Relaxed structures: Ta3Cr

Biaxial strain was applied to Ta3Cr in the (100) plane. Positive strain is tensile. The atoms and the rest of the lattice relaxed, so that the only stress is the imposed one.

Ta3Cr (P4/mmm), relaxed in LDA (GPAW):
{"group": "P4/mmm", "cell": {"a": 3.12, "c": 6.421}, "sites": [["Cr", "1b", 0, 0, 0.5], ["Ta", "1a", 0, 0, 0], ["Ta", "2h", 0.5, 0.5, 0.2692]]}

Ta3Cr (P4/mmm), relaxed in r2SCAN+SOC (our DFT code):
{"group": "P4/mmm", "cell": {"a": 3.148, "c": 6.617}, "sites": [["Cr", "1b", 0, 0, 0.5], ["Ta", "1a", 0, 0, 0], ["Ta", "2h", 0.5, 0.5, 0.273]]}

Ta3Cr (P4/mmm), relaxed in MS1 (VASP):
{"group": "P4/mmm", "cell": {"a": 3.134, "c": 6.545}, "sites": [["Cr", "1b", 0, 0, 0.5], ["Ta", "1a", 0, 0, 0], ["Ta", "2h", 0.5, 0.5, 0.2718]]}

Ta3Cr (P4/mmm), -2% biaxial strain in the (100) plane, relaxed in r2SCAN (our DFT code):
{"group": "Pmmm", "cell": {"a": 3.091, "b": 3.232, "c": 6.467}, "sites": [["Cr", "1c", 0, 0, 0.5], ["Ta", "1a", 0, 0, 0], ["Ta", "2t", 0.5, 0.5, 0.2705]]}

Ta3Cr (P4/mmm), -2% biaxial strain in the (100) plane, relaxed in PBEsol (our DFT code):
{"group": "Pmmm", "cell": {"a": 3.082, "b": 3.22, "c": 6.359}, "sites": [["Cr", "1c", 0, 0, 0.5], ["Ta", "1a", 0, 0, 0], ["Ta", "2t", 0.5, 0.5, 0.2683]]}

Ta3Cr (P4/mmm), -2% biaxial strain in the (100) plane, relaxed in r2SCAN+SOC (our DFT code):
{"group": "Pmmm", "cell": {"a": 3.085, "b": 3.226, "c": 6.485}, "sites": [["Cr", "1c", 0, 0, 0.5], ["Ta", "1a", 0, 0, 0], ["Ta", "2t", 0.5, 0.5, 0.271]]}

Ta3Cr (P4/mmm), -2% biaxial strain in the (100) plane, relaxed in MS1 (VASP):
{"group": "Pmmm", "cell": {"a": 3.071, "b": 3.209, "c": 6.415}, "sites": [["Cr", "1c", 0, 0, 0.5], ["Ta", "1a", 0, 0, 0], ["Ta", "2t", 0.5, 0.5, 0.2701]]}

Ta3Cr (P4/mmm), -2% biaxial strain in the (100) plane, relaxed in HSE06 (our DFT code):
{"group": "Pmmm", "cell": {"a": 3.063, "b": 3.192, "c": 6.608}, "sites": [["Cr", "1c", 0, 0, 0.5], ["Ta", "1a", 0, 0, 0], ["Ta", "2t", 0.5, 0.5, 0.2761]]}

Ta3Cr (P4/mmm), -1% biaxial strain in the (100) plane, relaxed in r2SCAN (our DFT code):
{"group": "Pmmm", "cell": {"a": 3.122, "b": 3.195, "c": 6.533}, "sites": [["Cr", "1c", 0, 0, 0.5], ["Ta", "1a", 0, 0, 0], ["Ta", "2t", 0.5, 0.5, 0.2714]]}

Ta3Cr (P4/mmm), -1% biaxial strain in the (100) plane, relaxed in PBEsol (our DFT code):
{"group": "Pmmm", "cell": {"a": 3.114, "b": 3.183, "c": 6.424}, "sites": [["Cr", "1c", 0, 0, 0.5], ["Ta", "1a", 0, 0, 0], ["Ta", "2t", 0.5, 0.5, 0.2689]]}

Ta3Cr (P4/mmm), -1% biaxial strain in the (100) plane, relaxed in r2SCAN+SOC (our DFT code):
{"group": "Pmmm", "cell": {"a": 3.116, "b": 3.188, "c": 6.551}, "sites": [["Cr", "1c", 0, 0, 0.5], ["Ta", "1a", 0, 0, 0], ["Ta", "2t", 0.5, 0.5, 0.272]]}

Ta3Cr (P4/mmm), -1% biaxial strain in the (100) plane, relaxed in MS1 (VASP):
{"group": "Pmmm", "cell": {"a": 3.102, "b": 3.171, "c": 6.48}, "sites": [["Cr", "1c", 0, 0, 0.5], ["Ta", "1a", 0, 0, 0], ["Ta", "2t", 0.5, 0.5, 0.2709]]}

Ta3Cr (P4/mmm), -1% biaxial strain in the (100) plane, relaxed in HSE06 (our DFT code):
{"group": "Pmmm", "cell": {"a": 3.095, "b": 3.158, "c": 6.676}, "sites": [["Cr", "1c", 0, 0, 0.5], ["Ta", "1a", 0, 0, 0], ["Ta", "2t", 0.5, 0.5, 0.2774]]}

Ta3Cr (P4/mmm), +1% biaxial strain in the (100) plane, relaxed in r2SCAN (our DFT code):
{"group": "Pmmm", "cell": {"a": 3.114, "b": 3.185, "c": 6.665}, "sites": [["Cr", "1c", 0, 0, 0.5], ["Ta", "1a", 0, 0, 0], ["Ta", "2t", 0.5, 0.5, 0.2732]]}

Ta3Cr (P4/mmm), +1% biaxial strain in the (100) plane, relaxed in PBEsol (our DFT code):
{"group": "Pmmm", "cell": {"a": 3.106, "b": 3.177, "c": 6.554}, "sites": [["Cr", "1c", 0, 0, 0.5], ["Ta", "1a", 0, 0, 0], ["Ta", "2t", 0.5, 0.5, 0.2705]]}

Ta3Cr (P4/mmm), +1% biaxial strain in the (100) plane, relaxed in r2SCAN+SOC (our DFT code):
{"group": "Pmmm", "cell": {"a": 3.11, "b": 3.179, "c": 6.683}, "sites": [["Cr", "1c", 0, 0, 0.5], ["Ta", "1a", 0, 0, 0], ["Ta", "2t", 0.5, 0.5, 0.2738]]}

Ta3Cr (P4/mmm), +1% biaxial strain in the (100) plane, relaxed in MS1 (VASP):
{"group": "Pmmm", "cell": {"a": 3.099, "b": 3.165, "c": 6.611}, "sites": [["Cr", "1c", 0, 0, 0.5], ["Ta", "1a", 0, 0, 0], ["Ta", "2t", 0.5, 0.5, 0.2728]]}

Ta3Cr (P4/mmm), +1% biaxial strain in the (100) plane, relaxed in HSE06 (our DFT code):
{"group": "Pmmm", "cell": {"a": 3.101, "b": 3.157, "c": 6.811}, "sites": [["Cr", "1c", 0, 0, 0.5], ["Ta", "1a", 0, 0, 0], ["Ta", "2t", 0.5, 0.5, 0.2799]]}

Ta3Cr (P4/mmm), +2% biaxial strain in the (100) plane, relaxed in r2SCAN (our DFT code):
{"group": "Pmmm", "cell": {"a": 3.083, "b": 3.217, "c": 6.731}, "sites": [["Cr", "1c", 0, 0, 0.5], ["Ta", "1a", 0, 0, 0], ["Ta", "2t", 0.5, 0.5, 0.2737]]}

Ta3Cr (P4/mmm), +2% biaxial strain in the (100) plane, relaxed in PBEsol (our DFT code):
{"group": "Pmmm", "cell": {"a": 3.071, "b": 3.208, "c": 6.619}, "sites": [["Cr", "1c", 0, 0, 0.5], ["Ta", "1a", 0, 0, 0], ["Ta", "2t", 0.5, 0.5, 0.2713]]}

Ta3Cr (P4/mmm), +2% biaxial strain in the (100) plane, relaxed in LDA (GPAW):
{"group": "Pmmm", "cell": {"a": 3.052, "b": 3.182, "c": 6.549}, "sites": [["Cr", "1c", 0, 0, 0.5], ["Ta", "1a", 0, 0, 0], ["Ta", "2t", 0.5, 0.5, 0.2708]]}

Ta3Cr (P4/mmm), +2% biaxial strain in the (100) plane, relaxed in r2SCAN+SOC (our DFT code):
{"group": "Pmmm", "cell": {"a": 3.079, "b": 3.211, "c": 6.75}, "sites": [["Cr", "1c", 0, 0, 0.5], ["Ta", "1a", 0, 0, 0], ["Ta", "2t", 0.5, 0.5, 0.2743]]}

Ta3Cr (P4/mmm), +2% biaxial strain in the (100) plane, relaxed in MS1 (VASP):
{"group": "Pmmm", "cell": {"a": 3.069, "b": 3.196, "c": 6.676}, "sites": [["Cr", "1c", 0, 0, 0.5], ["Ta", "1a", 0, 0, 0], ["Ta", "2t", 0.5, 0.5, 0.2737]]}

Ta3Cr (P4/mmm), +2% biaxial strain in the (100) plane, relaxed in HSE06 (our DFT code):
{"group": "Pmmm", "cell": {"a": 3.077, "b": 3.188, "c": 6.878}, "sites": [["Cr", "1c", 0, 0, 0.5], ["Ta", "1a", 0, 0, 0], ["Ta", "2t", 0.5, 0.5, 0.2807]]}

Ta3Cr (P4/mmm), +2% biaxial strain in the (100) plane, other dimensions held, relaxed in r2SCAN (our DFT code):
{"group": "Pmmm", "cell": {"a": 3.154, "b": 3.217, "c": 6.731}, "sites": [["Cr", "1c", 0, 0, 0.5], ["Ta", "1a", 0, 0, 0], ["Ta", "2t", 0.5, 0.5, 0.2736]]}

Ta3Cr (P4/mmm), +2% biaxial strain in the (100) plane, other dimensions held, relaxed in PBEsol (our DFT code):
{"group": "Pmmm", "cell": {"a": 3.145, "b": 3.208, "c": 6.619}, "sites": [["Cr", "1c", 0, 0, 0.5], ["Ta", "1a", 0, 0, 0], ["Ta", "2t", 0.5, 0.5, 0.2708]]}

Ta3Cr (P4/mmm), +2% biaxial strain in the (100) plane, other dimensions held, relaxed in r2SCAN+SOC (our DFT code):
{"group": "Pmmm", "cell": {"a": 3.148, "b": 3.211, "c": 6.75}, "sites": [["Cr", "1c", 0, 0, 0.5], ["Ta", "1a", 0, 0, 0], ["Ta", "2t", 0.5, 0.5, 0.2742]]}

Ta3Cr (P4/mmm), +2% biaxial strain in the (100) plane, other dimensions held, relaxed in MS1 (VASP):
{"group": "Pmmm", "cell": {"a": 3.134, "b": 3.196, "c": 6.676}, "sites": [["Cr", "1c", 0, 0, 0.5], ["Ta", "1a", 0, 0, 0], ["Ta", "2t", 0.5, 0.5, 0.2733]]}

Ta3Cr (P4/mmm), +2% biaxial strain in the (100) plane, other dimensions held, relaxed in HSE06 (our DFT code):
{"group": "Pmmm", "cell": {"a": 3.126, "b": 3.188, "c": 6.878}, "sites": [["Cr", "1c", 0, 0, 0.5], ["Ta", "1a", 0, 0, 0], ["Ta", "2t", 0.5, 0.5, 0.2807]]}
